Relaxed structures: Fe2Rh6B

In Fe2Rh6B, one B atom in 4 was replaced by C, Al or Ga. All runs used one cell of 36 atoms, in which the atoms and the lattice relaxed.

C substituting for B in Fe2Rh6B (Fm-3m), 1 in 4, spin-polarized, relaxed in PBEsol:
{"group": "Pm-3m", "cell": {"a": 7.726}, "sites": [["B", "3c", 0, 0.5, 0.5], ["C", "1a", 0, 0, 0], ["Fe", "8g", 0.2514, 0.2514, 0.2514], ["Rh", "6e", 0, 0, 0.2559], ["Rh", "6f", 0.2592, 0.5, 0.5], ["Rh", "12h", 0, 0.2401, 0.5]]}

C substituting for B in Fe2Rh6B (Fm-3m), 1 in 4, spin-polarized, relaxed in r2SCAN:
{"group": "Pm-3m", "cell": {"a": 7.782}, "sites": [["B", "3c", 0, 0.5, 0.5], ["C", "1a", 0, 0, 0], ["Fe", "8g", 0.2514, 0.2514, 0.2514], ["Rh", "6e", 0, 0, 0.2554], ["Rh", "6f", 0.2585, 0.5, 0.5], ["Rh", "12h", 0, 0.2408, 0.5]]}

Al substituting for B in Fe2Rh6B (Fm-3m), 1 in 4, spin-polarized, relaxed in PBEsol:
{"group": "Pm-3m", "cell": {"a": 7.811}, "sites": [["Al", "1a", 0, 0, 0], ["B", "3c", 0, 0.5, 0.5], ["Fe", "8g", 0.2486, 0.2486, 0.2486], ["Rh", "6e", 0, 0, 0.2811], ["Rh", "6f", 0.26, 0.5, 0.5], ["Rh", "12h", 0, 0.2445, 0.5]]}

Al substituting for B in Fe2Rh6B (Fm-3m), 1 in 4, spin-polarized, relaxed in r2SCAN:
{"group": "Pm-3m", "cell": {"a": 7.866}, "sites": [["Al", "1a", 0, 0, 0], ["B", "3c", 0, 0.5, 0.5], ["Fe", "8g", 0.2494, 0.2494, 0.2494], ["Rh", "6e", 0, 0, 0.2801], ["Rh", "6f", 0.2593, 0.5, 0.5], ["Rh", "12h", 0, 0.2448, 0.5]]}

Ga substituting for B in Fe2Rh6B (Fm-3m), 1 in 4, spin-polarized, relaxed in PBEsol:
{"group": "Pm-3m", "cell": {"a": 7.826}, "sites": [["B", "3c", 0, 0.5, 0.5], ["Fe", "8g", 0.2488, 0.2488, 0.2488], ["Ga", "1a", 0, 0, 0], ["Rh", "6e", 0, 0, 0.2844], ["Rh", "6f", 0.26, 0.5, 0.5], ["Rh", "12h", 0, 0.2449, 0.5]]}

Ga substituting for B in Fe2Rh6B (Fm-3m), 1 in 4, spin-polarized, relaxed in r2SCAN:
{"group": "Pm-3m", "cell": {"a": 7.883}, "sites": [["B", "3c", 0, 0.5, 0.5], ["Fe", "8g", 0.25, 0.25, 0.25], ["Ga", "1a", 0, 0, 0], ["Rh", "6e", 0, 0, 0.2837], ["Rh", "6f", 0.2593, 0.5, 0.5], ["Rh", "12h", 0, 0.2452, 0.5]]}
